Computed properties of Mg2ZnHgSe2Te2 (Amm2)

Mg2ZnHgSe2Te2 was modelled from Cd3HgSe2Te2 (Amm2; itself made from CdTe by substitution) by replacing Cd by Zn, then replacing 66.7% of the Zn by Mg in an ordered pattern.

The geometry is from PBEsol (VASP, 450 eV cutoff) under symmetry constraints. Values from the hybrid HSE06 (VASP) and the machine-learned potential MACE-MPA-0 follow a separate relaxation.

Computing times, on virtual CPUs of a shared AMD EPYC server
Method | k-points | One run
PBEsol (VASP) | 6×4×4 | 2.6 min on 1 CPU
B1WC (VASP) | 4×2×2 | 99 s on 12 CPUs
HSE06 (VASP) | 4×2×2 | 2.8 min on 12 CPUs
MACE-MPA-0 | n/a | under 1 s on 1 CPU
One run is the wall time to compute the 8-atom cell from scratch, at fixed geometry with those k-points, plus any analysis of its bands, orbitals and charges, which differs between methods. Semilocal runs correct the energies, forces and stresses of B1WC (VASP) and HSE06 (VASP) for a coarse k-mesh, and a single run's time leaves them out.

Spin-orbit coupling is left out of the properties listed below, though the crystal holds Hg and Te. The HSE06 k-mesh is coarse, which can put its gap about 0.05 eV off.

data_Mg2ZnHgSe2Te2
_symmetry_space_group_name_H-M 'Amm2'
_symmetry_Int_Tables_number 38
_cell_length_a 4.328
_cell_length_b 8.767
_cell_length_c 12.196
_cell_angle_alpha 90
_cell_angle_beta 90
_cell_angle_gamma 90
loop_
_atom_site_label
_atom_site_fract_x
_atom_site_fract_y
_atom_site_fract_z
Se1 0.5 0 0.6182
Se2 0.5 0 0.134
Mg1 0.5 0.2536 0.238
Zn1 0 0 0.5088
Te1 0 0.2382 0.3786
Hg1 0 0 0.0057

At 0 K, PBEsol finds a vibration that is very soft or unstable. Its PBEsol energy of mixing from Zn3HgSe2Te2 and Mg3HgSe2Te2 in the Amm2 structure is +11 meV/atom.

Band gap (eV): PBEsol gives 0.76, HSE06 gives 1.68
Formation energy (eV/atom): PBEsol gives −0.648, HSE06 gives −0.839, MACE-MPA-0 gives −0.705
Volume per atom (Å³): PBEsol gives 28.93, HSE06 gives 29.43, MACE-MPA-0 gives 30.53
Bulk modulus (GPa): PBEsol gives 45, MACE-MPA-0 gives 40
Harmonic-mean electron mass (m_e): PBEsol gives 0.092, HSE06 gives 0.135
Harmonic-mean hole mass (m_e): PBEsol gives 0.22, HSE06 gives 0.32

In PBEsol the gap is direct; the valence edge is mainly Te p and Se p.